Trigonal Sn3Te5Se from first principles

Sn3Te5Se was derived from SnSe2 (P-3m1) by replacing 83.3% of the Se by Te in an ordered pattern.

How was it computed?
Structure relaxed by rVV10 in our DFT code.

Computing times, on virtual CPUs of a shared AMD EPYC server
Method | k-points | One run
rVV10 (our DFT code) | 6×6×6 | 1.7 min on 1 CPU
HSE06 (VASP) | 3×3×3 | not given
One run is the wall time to compute the 9-atom cell from scratch, at fixed geometry with those k-points, plus any analysis of its bands, orbitals and charges, which differs between methods.

The density of states is a broadened average over interpolated bands, and can be 20% or more from the value at the Fermi level itself. The geometry comes from the rVV10 functional, which tends to make lattice constants too large, by up to about 3%.

Where are the atoms?
The crystal is trigonal (R3). Its primitive cell in extended XYZ format, in Å:
9
Lattice="-6.5863 3.8026 0 0 -7.6052 0 -2.1954 3.8026 5.7034" pbc="T T T"
Te -6.612 -1.298 1.759
Te -2.209 -1.23 1.759
Te -4.352 2.528 1.759
Te -4.391 -2.535 3.896
Te -6.586 1.268 3.909
Se -2.195 1.268 4.119
Sn -8.754 7.492 5.674
Sn -4.307 0.08 5.674
Sn -6.698 3.835 5.674

What is known of its stability?
At 0 K, rVV10 finds no imaginary vibration at the zone centre. Its rVV10 energy of mixing from SnSe2 and SnTe2 in the P-3m1 structure is +8 meV/atom.

What does the calculation predict?
Property | rVV10
Formation energy (eV/atom) | −0.147
Volume per atom (Å³) | 31.74
Density of states within 0.4 eV of E_F (states/eV per atom) | 0.61

It has no band gap in rVV10, and the states at the Fermi level are mainly Te p. Local-orbital LDA in the program CP2K disagrees on the volume per atom, giving 28.79 Å³. r2SCAN+rVV10 in our DFT code has no result, as it relaxes the crystal to another structure.